Relaxed structures: YOCl

One point defect at a time was put into YOCl: Cl vacancy; Y vacancy; Li interstitial. The perfect cell has 24 atoms. Its lattice was held, and the atoms relaxed.

A neutral Cl vacancy in YOCl (P4/nmm), 24-atom cell, spin-polarized, relaxed in r2SCAN (VASP):
{"group": "I4mm", "cell": {"a": 7.788, "c": 13.365}, "sites": [["Cl", "2a", 0, 0, 0.058], ["Cl", "4b", 0, 0.5, 0.0654], ["Cl", "8c", 0.2365, 0.2365, 0.439], ["O", "8d", 0, 0.2494, 0.752], ["O", "8d", 0, 0.251, 0.2479], ["Y", "2a", 0, 0, 0.3304], ["Y", "2a", 0, 0, 0.8327], ["Y", "4b", 0, 0.5, 0.3331], ["Y", "8c", 0.2487, 0.2487, 0.6658]]}

A neutral Cl vacancy in YOCl (P4/nmm), 24-atom cell, spin-polarized, relaxed in PBEsol (VASP):
{"group": "I4mm", "cell": {"a": 7.727, "c": 13.147}, "sites": [["Cl", "2a", 0, 0, 0.0572], ["Cl", "4b", 0, 0.5, 0.064], ["Cl", "8c", 0.237, 0.237, 0.44], ["O", "8d", 0, 0.2494, 0.7512], ["O", "8d", 0, 0.2507, 0.2484], ["Y", "2a", 0, 0, 0.3327], ["Y", "2a", 0, 0, 0.8331], ["Y", "4b", 0, 0.5, 0.3341], ["Y", "8c", 0.2494, 0.2494, 0.6648]]}

A neutral Y vacancy in YOCl (P4/nmm), 24-atom cell, spin-polarized, relaxed in r2SCAN (VASP):
{"group": "I4mm", "cell": {"a": 7.788, "c": 13.365}, "sites": [["Cl", "2a", 0, 0, 0.07], ["Cl", "2a", 0, 0, 0.5709], ["Cl", "4b", 0, 0.5, 0.0659], ["Cl", "8c", 0.2435, 0.2435, 0.935], ["O", "8d", 0, 0.2545, 0.7515], ["O", "8d", 0, 0.2627, 0.242], ["Y", "2a", 0, 0, 0.8382], ["Y", "4b", 0, 0.5, 0.344], ["Y", "8c", 0.2462, 0.2462, 0.6632]]}

A neutral Y vacancy in YOCl (P4/nmm), 24-atom cell, spin-polarized, relaxed in PBEsol (VASP):
{"group": "I4mm", "cell": {"a": 7.727, "c": 13.147}, "sites": [["Cl", "2a", 0, 0, 0.0694], ["Cl", "2a", 0, 0, 0.5697], ["Cl", "4b", 0, 0.5, 0.064], ["Cl", "8c", 0.2434, 0.2434, 0.9363], ["O", "8d", 0, 0.2521, 0.7521], ["O", "8d", 0, 0.2657, 0.2417], ["Y", "2a", 0, 0, 0.8404], ["Y", "4b", 0, 0.5, 0.3431], ["Y", "8c", 0.248, 0.248, 0.6628]]}

A neutral Li interstitial in YOCl (P4/nmm), 24-atom cell, spin-polarized, relaxed in r2SCAN (VASP):
{"group": "I-4m2", "cell": {"a": 7.788, "c": 13.365}, "sites": [["Cl", "8i", 0, 0.229, 0.1926], ["Cl", "8i", 0, 0.2612, 0.6803], ["Li", "2c", 0, 0.5, 0.25], ["O", "2a", 0, 0, 0], ["O", "2b", 0, 0, 0.5], ["O", "4f", 0, 0.5, 0.0041], ["O", "8g", 0.2488, 0.2488, 0], ["Y", "8i", 0, 0.248, 0.4189], ["Y", "8i", 0, 0.2524, 0.9173]]}

A neutral Li interstitial in YOCl (P4/nmm), 24-atom cell, spin-polarized, relaxed in PBEsol (VASP):
{"group": "I-4m2", "cell": {"a": 7.727, "c": 13.147}, "sites": [["Cl", "8i", 0, 0.2295, 0.1929], ["Cl", "8i", 0, 0.2612, 0.6817], ["Li", "2c", 0, 0.5, 0.25], ["O", "2a", 0, 0, 0], ["O", "2b", 0, 0, 0.5], ["O", "4f", 0, 0.5, 0.0049], ["O", "8g", 0.2493, 0.2493, 0], ["Y", "8i", 0, 0.2471, 0.4176], ["Y", "8i", 0, 0.2529, 0.9165]]}
